Relaxed structures: NbAl3

The outermost plane of Al on both faces of a (100) film of NbAl3 was replaced by Ni, Ga or W. The film has 16 atoms in its cell. They relaxed, at the in-plane lattice that an earlier step gave it.

A (100) film of NbAl3, about 8 Å thick, relaxed in PBEsol (Quantum ESPRESSO):
16
Lattice="8.5719 0 0 0 3.8257 0 0 0 18.7347" pbc="T T F"
Al 2.213 0 6.49
Al 6.359 0 6.49
Al 0 1.913 6.508
Nb 4.286 1.913 6.598
Nb 0 0 8.409
Al 4.286 0 8.435
Al 2.131 1.913 8.386
Al 6.441 1.913 8.386
Al 2.155 0 10.349
Al 6.417 0 10.349
Al 0 1.913 10.299
Nb 4.286 1.913 10.326
Nb 0 0 12.137
Al 4.286 0 12.227
Al 2.073 1.913 12.244
Al 6.499 1.913 12.244

A (100) film of NbAl3, about 8 Å thick, with Ni for the outermost Al, relaxed in PBEsol (Quantum ESPRESSO):
16
Lattice="8.5719 0 0 0 3.8257 0 0 0 18.7711" pbc="T T F"
Nb 4.286 1.913 6.636
Ni 0 1.913 6.791
Ni 2.369 0 6.886
Ni 6.203 0 6.886
Nb 0 0 8.314
Al 2.131 1.913 8.374
Al 6.441 1.913 8.374
Al 4.286 0 8.498
Al 0 1.913 10.273
Al 2.155 0 10.397
Al 6.417 0 10.397
Nb 4.286 1.913 10.457
Ni 1.917 1.913 11.885
Ni 6.654 1.913 11.885
Ni 4.286 0 11.98
Nb 0 0 12.136

A (100) film of NbAl3, about 8 Å thick, with Ga for the outermost Al, relaxed in PBEsol (Quantum ESPRESSO):
16
Lattice="8.5719 0 0 0 3.8257 0 0 0 18.7711" pbc="T T F"
Ga 2.273 0 6.539
Ga 6.299 0 6.539
Ga 0 1.913 6.48
Nb 4.286 1.913 6.654
Nb 0 0 8.399
Al 2.129 1.913 8.401
Al 6.443 1.913 8.401
Al 4.286 0 8.508
Al 0 1.913 10.263
Al 2.157 0 10.37
Al 6.415 0 10.37
Nb 4.286 1.913 10.372
Nb 0 0 12.117
Ga 2.013 1.913 12.232
Ga 6.559 1.913 12.232
Ga 4.286 0 12.291

A (100) film of NbAl3, about 8 Å thick, with W for the outermost Al, relaxed in PBEsol (Quantum ESPRESSO):
16
Lattice="8.5719 0 0 0 3.8257 0 0 0 18.7711" pbc="T T F"
W 0 1.913 6.339
W 1.9 0 6.414
W 6.672 0 6.414
Nb 4.286 1.913 6.52
Al 4.286 0 8.307
Al 2.114 1.913 8.32
Al 6.458 1.913 8.32
Nb 0 0 8.446
Nb 4.286 1.913 10.325
Al 2.172 0 10.451
Al 6.4 0 10.451
Al 0 1.913 10.465
Nb 0 0 12.251
W 4.286 0 12.432
W 2.386 1.913 12.357
W 6.186 1.913 12.357
